Relaxed structures: MgLaPt2Al2

In MgLaPt2Al2, every La atom was replaced by Ca, Y or Lu. Each began in the structure of MgLaPt2Al2, and the atoms and the lattice relaxed within its symmetry.

MgLaPt2Al2 (P-3m1), relaxed in r2SCAN (our DFT code):
{"group": "P-3m1", "cell": {"a": 4.386, "c": 7.129}, "sites": [["Al", "2d", "1/3", "2/3", 0.6734], ["La", "1a", 0, 0, 0], ["Mg", "1b", 0, 0, 0.5], ["Pt", "2d", "1/3", "2/3", 0.2977]]}

MgLaPt2Al2 (P-3m1), relaxed in PBEsol (our DFT code):
{"group": "P-3m1", "cell": {"a": 4.4, "c": 6.902}, "sites": [["Al", "2d", "1/3", "2/3", 0.6787], ["La", "1a", 0, 0, 0], ["Mg", "1b", 0, 0, 0.5], ["Pt", "2d", "1/3", "2/3", 0.294]]}

MgLaPt2Al2 (P-3m1), relaxed in LDA (VASP):
{"group": "P-3m1", "cell": {"a": 4.371, "c": 6.847}, "sites": [["Al", "2d", "1/3", "2/3", 0.6784], ["La", "1a", 0, 0, 0], ["Mg", "1b", 0, 0, 0.5], ["Pt", "2d", "1/3", "2/3", 0.2932]]}

MgLaPt2Al2 (P-3m1), relaxed in r2SCAN+rVV10 (VASP):
{"group": "P-3m1", "cell": {"a": 4.379, "c": 7.076}, "sites": [["Al", "2d", "1/3", "2/3", 0.674], ["La", "1a", 0, 0, 0], ["Mg", "1b", 0, 0, 0.5], ["Pt", "2d", "1/3", "2/3", 0.2969]]}

MgLaPt2Al2 (P-3m1), relaxed in mBEEF (VASP):
{"group": "P-3m1", "cell": {"a": 4.36, "c": 7.084}, "sites": [["Al", "2d", "1/3", "2/3", 0.6714], ["La", "1a", 0, 0, 0], ["Mg", "1b", 0, 0, 0.5], ["Pt", "2d", "1/3", "2/3", 0.2978]]}

MgCaPt2Al2 (P-3m1), relaxed in LDA (VASP):
{"group": "P-3m1", "cell": {"a": 4.344, "c": 6.621}, "sites": [["Al", "2d", "1/3", "2/3", 0.6938], ["Ca", "1a", 0, 0, 0], ["Mg", "1b", 0, 0, 0.5], ["Pt", "2d", "1/3", "2/3", 0.2968]]}

MgCaPt2Al2 (P-3m1), relaxed in r2SCAN+rVV10 (VASP):
{"group": "P-3m1", "cell": {"a": 4.361, "c": 6.851}, "sites": [["Al", "2d", "1/3", "2/3", 0.6879], ["Ca", "1a", 0, 0, 0], ["Mg", "1b", 0, 0, 0.5], ["Pt", "2d", "1/3", "2/3", 0.3024]]}

MgCaPt2Al2 (P-3m1), relaxed in mBEEF (VASP):
{"group": "P-3m1", "cell": {"a": 4.349, "c": 6.954}, "sites": [["Al", "2d", "1/3", "2/3", 0.6817], ["Ca", "1a", 0, 0, 0], ["Mg", "1b", 0, 0, 0.5], ["Pt", "2d", "1/3", "2/3", 0.3066]]}

MgYPt2Al2 (P-3m1), relaxed in PBEsol (our DFT code):
{"group": "P-3m1", "cell": {"a": 4.39, "c": 6.412}, "sites": [["Al", "2d", "1/3", "2/3", 0.6961], ["Mg", "1b", 0, 0, 0.5], ["Pt", "2d", "1/3", "2/3", 0.2779], ["Y", "1a", 0, 0, 0]]}

MgYPt2Al2 (P-3m1), relaxed in LDA (VASP):
{"group": "P-3m1", "cell": {"a": 4.361, "c": 6.355}, "sites": [["Al", "2d", "1/3", "2/3", 0.6963], ["Mg", "1b", 0, 0, 0.5], ["Pt", "2d", "1/3", "2/3", 0.2772], ["Y", "1a", 0, 0, 0]]}

MgYPt2Al2 (P-3m1), relaxed in r2SCAN+rVV10 (VASP):
{"group": "P-3m1", "cell": {"a": 4.384, "c": 6.499}, "sites": [["Al", "2d", "1/3", "2/3", 0.6912], ["Mg", "1b", 0, 0, 0.5], ["Pt", "2d", "1/3", "2/3", 0.2809], ["Y", "1a", 0, 0, 0]]}

MgYPt2Al2 (P-3m1), relaxed in mBEEF (VASP):
{"group": "P-3m1", "cell": {"a": 4.356, "c": 6.584}, "sites": [["Al", "2d", "1/3", "2/3", 0.6873], ["Mg", "1b", 0, 0, 0.5], ["Pt", "2d", "1/3", "2/3", 0.2846], ["Y", "1a", 0, 0, 0]]}

MgLuPt2Al2 (P-3m1), unstable to distortion according to a learned potential, relaxed in PBEsol (our DFT code):
{"group": "P-3m1", "cell": {"a": 4.387, "c": 6.207}, "sites": [["Al", "2d", "1/3", "2/3", 0.7052], ["Lu", "1a", 0, 0, 0], ["Mg", "1b", 0, 0, 0.5], ["Pt", "2d", "1/3", "2/3", 0.268]]}

MgLuPt2Al2 (P-3m1), unstable to distortion according to a learned potential, relaxed in LDA (VASP):
{"group": "P-3m1", "cell": {"a": 4.359, "c": 6.143}, "sites": [["Al", "2d", "1/3", "2/3", 0.7058], ["Lu", "1a", 0, 0, 0], ["Mg", "1b", 0, 0, 0.5], ["Pt", "2d", "1/3", "2/3", 0.2671]]}

MgLuPt2Al2 (P-3m1), unstable to distortion according to a learned potential, relaxed in r2SCAN+rVV10 (VASP):
{"group": "P-3m1", "cell": {"a": 4.384, "c": 6.271}, "sites": [["Al", "2d", "1/3", "2/3", 0.6997], ["Lu", "1a", 0, 0, 0], ["Mg", "1b", 0, 0, 0.5], ["Pt", "2d", "1/3", "2/3", 0.2711]]}

MgLuPt2Al2 (P-3m1), unstable to distortion according to a learned potential, relaxed in mBEEF (VASP):
{"group": "P-3m1", "cell": {"a": 4.362, "c": 6.231}, "sites": [["Al", "2d", "1/3", "2/3", 0.7], ["Lu", "1a", 0, 0, 0], ["Mg", "1b", 0, 0, 0.5], ["Pt", "2d", "1/3", "2/3", 0.2705]]}

MgLuPt2Al2 (P-3m1), held on the lattice of MgLaPt2Al2, relaxed in r2SCAN (our DFT code):
{"group": "P-3m1", "cell": {"a": 4.386, "c": 7.128}, "sites": [["Al", "2d", "1/3", "2/3", 0.694], ["Lu", "1a", 0, 0, 0], ["Mg", "1b", 0, 0, 0.5], ["Pt", "2d", "1/3", "2/3", 0.2835]]}

MgLuPt2Al2 (P-3m1), held on the lattice of MgLaPt2Al2, relaxed in PBEsol (our DFT code):
{"group": "P-3m1", "cell": {"a": 4.4, "c": 6.902}, "sites": [["Al", "2d", "1/3", "2/3", 0.6979], ["Lu", "1a", 0, 0, 0], ["Mg", "1b", 0, 0, 0.5], ["Pt", "2d", "1/3", "2/3", 0.2792]]}

MgLuPt2Al2 (P-3m1), held on the lattice of MgLaPt2Al2, relaxed in LDA (VASP):
{"group": "P-3m1", "cell": {"a": 4.37, "c": 6.848}, "sites": [["Al", "2d", "1/3", "2/3", 0.6987], ["Lu", "1a", 0, 0, 0], ["Mg", "1b", 0, 0, 0.5], ["Pt", "2d", "1/3", "2/3", 0.2778]]}

MgLuPt2Al2 (P-3m1), held on the lattice of MgLaPt2Al2, relaxed in r2SCAN+rVV10 (VASP):
{"group": "P-3m1", "cell": {"a": 4.379, "c": 7.076}, "sites": [["Al", "2d", "1/3", "2/3", 0.6933], ["Lu", "1a", 0, 0, 0], ["Mg", "1b", 0, 0, 0.5], ["Pt", "2d", "1/3", "2/3", 0.2838]]}

MgLuPt2Al2 (P-3m1), held on the lattice of MgLaPt2Al2, relaxed in mBEEF (VASP):
{"group": "P-3m1", "cell": {"a": 4.36, "c": 7.084}, "sites": [["Al", "2d", "1/3", "2/3", 0.6904], ["Lu", "1a", 0, 0, 0], ["Mg", "1b", 0, 0, 0.5], ["Pt", "2d", "1/3", "2/3", 0.2845]]}
